Trigonal TiPtAl2 from first principles

This crystal was built from TiAgAl2 (P3m1; itself made from Ti by substitution) by replacing Ag by Pt.

Method
The geometry is from PBEsol (420 eV cutoff) under symmetry constraints. Values from the machine-learned potential PET-MAD-S 1.6 follow a separate relaxation.

Computing times, on virtual CPUs of a shared Intel Xeon (Granite Rapids) server
Method | k-points | One run
PBEsol | 14×14×4 | 26 s on 1 CPU
r2SCAN | 14×14×4 | 19 s on 1 CPU
PET-MAD-S 1.6 | n/a | under 1 s on 1 CPU
One run is the wall time to compute the 4-atom cell from scratch, at fixed geometry with those k-points, plus any analysis of its bands, orbitals and charges, which differs between methods.

Properties
Formation energy (eV/atom): PBEsol gives −0.431, PET-MAD-S 1.6 gives −0.438
Volume per atom (Å³): PBEsol gives 15.51, PET-MAD-S 1.6 gives 15.62
Bulk modulus (GPa): PBEsol gives 134, PET-MAD-S 1.6 gives 126
Shear modulus (GPa): PBEsol gives 53, PET-MAD-S 1.6 gives 55
Debye temperature from elasticity (K): PBEsol gives 346, PET-MAD-S 1.6 gives 352
Highest TO phonon at Γ (cm⁻¹): PBEsol gives 338, PET-MAD-S 1.6 gives 359

It has no band gap in PBEsol.

Stability
At 0 K, PBEsol finds no imaginary vibration at the zone centre.

Structure
data_TiPtAl2
_symmetry_space_group_name_H-M 'P3m1'
_symmetry_Int_Tables_number 156
_cell_length_a 2.874
_cell_length_b 2.874
_cell_length_c 8.67
_cell_angle_alpha 90
_cell_angle_beta 90
_cell_angle_gamma 120
loop_
_atom_site_label
_atom_site_fract_x
_atom_site_fract_y
_atom_site_fract_z
Al1 0 0 0.1244
Al2 0.3333 0.6667 0.8631
Ti1 0.3333 0.6667 0.3805
Pt1 0 0 0.6319